Relaxed structures: ZnSiS3

Superlattices of ZnSiS3 and MgSiS3 were built with (001) interfaces. Each has n planes of Zn and then n of Mg, and n was varied. Indices refer to the conventional cell of the ordered crystal (Cc). Each stands free: its atoms and lattice relaxed, so the two kinds of layer share one in-plane lattice. The two pure crystals are given unstrained, in the same structure.

MgZnSi2S6 (P1), 2 + 2 superlattice, relaxed in PBEsol (VASP):
20
Lattice="3.0282 -5.4462 0.1693 -6.4939 -0.055 -0.0866 1.1591 -2.0928 -11.9113" pbc="T T T"
Zn -1.211 -3.575 -11.843
S 2.211 -5.619 -9.754
S -4.462 -2.222 -9.651
S -1.311 -3.729 -9.525
Si -3.378 -3.832 -9.037
Mg -0.14 -5.777 -8.81
S -3.203 -4.402 -6.894
S 0.472 -2.413 -6.517
S 0.116 -5.889 -6.388
Si 1.274 -4.186 -5.913
Mg -1.817 -2.539 -5.869
S 1.65 -4.608 -3.754
S -4.769 -1.223 -3.676
S -1.746 -2.933 -3.463
Si -3.808 -2.901 -2.992
Zn -0.584 -4.861 -2.793
S -3.729 -3.323 -0.827
S -0.221 -1.47 -0.66
S -0.388 -4.946 -0.479
Si 0.694 -3.179 0.01
